Relaxed structures: AgInSe2

A uniaxial stress strained AgInSe2 along [100]. Positive strain is tensile. Indices refer to the conventional cell of the ordered crystal (P42/m). The atoms and the rest of the lattice relaxed, so that the only stress is the imposed one.

AgInSe2 (P42/m), relaxed in HSE06 (VASP):
{"group": "P4_2/m", "cell": {"a": 6.679, "c": 6.886}, "sites": [["Ag", "2c", 0, 0.5, 0], ["In", "2e", 0, 0, 0.25], ["Se", "4j", 0.1982, 0.7808, 0.5]]}

AgInSe2 (P42/m), relaxed in r2SCAN (VASP):
{"group": "P4_2/m", "cell": {"a": 6.257, "c": 6.862}, "sites": [["Ag", "2c", 0, 0.5, 0], ["In", "2e", 0, 0, 0.25], ["Se", "4j", 0.1945, 0.747, 0.5]]}

AgInSe2 (P42/m), -1% uniaxial strain along [100], relaxed in HSE06 (VASP):
{"group": "P2/m", "cell": {"a": 6.609, "b": 6.89, "c": 6.669, "beta": 90.26}, "sites": [["Ag", "1c", 0, 0, 0.5], ["Ag", "1e", 0.5, 0.5, 0], ["In", "2i", 0, 0.2499, 0], ["Se", "2m", 0.222, 0, 0.8031], ["Se", "2n", 0.1983, 0.5, 0.2221]]}

AgInSe2 (P42/m), -1% uniaxial strain along [100], relaxed in PBEsol (VASP):
{"group": "P2/m", "cell": {"a": 6.042, "b": 6.843, "c": 6.131, "beta": 90.09}, "sites": [["Ag", "1c", 0, 0, 0.5], ["Ag", "1e", 0.5, 0.5, 0], ["In", "2i", 0, 0.25, 0], ["Se", "2m", 0.2643, 0, 0.8048], ["Se", "2n", 0.1946, 0.5, 0.2636]]}

AgInSe2 (P42/m), -1% uniaxial strain along [100], relaxed in r2SCAN (VASP):
{"group": "P2/m", "cell": {"a": 6.195, "b": 6.866, "c": 6.282, "beta": 90.12}, "sites": [["Ag", "1c", 0, 0, 0.5], ["Ag", "1e", 0.5, 0.5, 0], ["In", "2i", 0, 0.2499, 0], ["Se", "2m", 0.2545, 0, 0.8057], ["Se", "2n", 0.1941, 0.5, 0.2541]]}

AgInSe2 (P42/m), -0.5% uniaxial strain along [100], relaxed in HSE06 (VASP):
{"group": "P2/m", "cell": {"a": 6.642, "b": 6.889, "c": 6.669, "beta": 90.05}, "sites": [["Ag", "1c", 0, 0, 0.5], ["Ag", "1e", 0.5, 0.5, 0], ["In", "2i", 0, 0.25, 0], ["Se", "2m", 0.2209, 0, 0.8022], ["Se", "2n", 0.1979, 0.5, 0.2208]]}

AgInSe2 (P42/m), -0.5% uniaxial strain along [100], relaxed in PBEsol (VASP):
{"group": "P2/m", "cell": {"a": 6.073, "b": 6.842, "c": 6.117, "beta": 90.05}, "sites": [["Ag", "1c", 0, 0, 0.5], ["Ag", "1e", 0.5, 0.5, 0], ["In", "2i", 0, 0.25, 0], ["Se", "2m", 0.2635, 0, 0.8048], ["Se", "2n", 0.1949, 0.5, 0.2632]]}

AgInSe2 (P42/m), -0.5% uniaxial strain along [100], relaxed in r2SCAN (VASP):
{"group": "P2/m", "cell": {"a": 6.226, "b": 6.864, "c": 6.27, "beta": 90.07}, "sites": [["Ag", "1c", 0, 0, 0.5], ["Ag", "1e", 0.5, 0.5, 0], ["In", "2i", 0, 0.25, 0], ["Se", "2m", 0.2538, 0, 0.8056], ["Se", "2n", 0.1943, 0.5, 0.2536]]}

AgInSe2 (P42/m), +0.5% uniaxial strain along [100], relaxed in HSE06 (VASP):
{"group": "P2/m", "cell": {"a": 6.674, "b": 6.885, "c": 6.709, "beta": 90.43}, "sites": [["Ag", "1d", 0.5, 0, 0], ["Ag", "1f", 0, 0.5, 0.5], ["In", "2i", 0, 0.25, 0], ["Se", "2m", 0.1997, 0, 0.2184], ["Se", "2n", 0.2181, 0.5, 0.803]]}

AgInSe2 (P42/m), +1% uniaxial strain along [100], relaxed in HSE06 (VASP):
{"group": "P2/m", "cell": {"a": 6.668, "b": 6.884, "c": 6.743, "beta": 90.76}, "sites": [["Ag", "1d", 0.5, 0, 0], ["Ag", "1f", 0, 0.5, 0.5], ["In", "2i", 0, 0.25, 0], ["Se", "2m", 0.2008, 0, 0.2176], ["Se", "2n", 0.2171, 0.5, 0.8036]]}

AgInSe2 (P42/m), +1% uniaxial strain along [100], other dimensions held, relaxed in HSE06 (VASP):
{"group": "P2/m", "cell": {"a": 6.676, "b": 6.886, "c": 6.743, "beta": 90.0}, "sites": [["Ag", "1d", 0.5, 0, 0], ["Ag", "1f", 0, 0.5, 0.5], ["In", "2i", 0, 0.2501, 0], ["Se", "2m", 0.1982, 0, 0.217], ["Se", "2n", 0.2169, 0.5, 0.8011]]}

AgInSe2 (P42/m), +1% uniaxial strain along [100], other dimensions held, relaxed in PBEsol (VASP):
{"group": "P2/m", "cell": {"a": 6.104, "b": 6.84, "c": 6.165, "beta": 90.0}, "sites": [["Ag", "1d", 0.5, 0, 0], ["Ag", "1f", 0, 0.5, 0.5], ["In", "2i", 0, 0.25, 0], ["Se", "2m", 0.1952, 0, 0.2601], ["Se", "2n", 0.2605, 0.5, 0.804]]}

AgInSe2 (P42/m), +1% uniaxial strain along [100], other dimensions held, relaxed in r2SCAN (VASP):
{"group": "P2/m", "cell": {"a": 6.258, "b": 6.862, "c": 6.32, "beta": 90.0}, "sites": [["Ag", "1d", 0.5, 0, 0], ["Ag", "1f", 0, 0.5, 0.5], ["In", "2i", 0, 0.2501, 0], ["Se", "2m", 0.1945, 0, 0.2504], ["Se", "2n", 0.2508, 0.5, 0.8047]]}
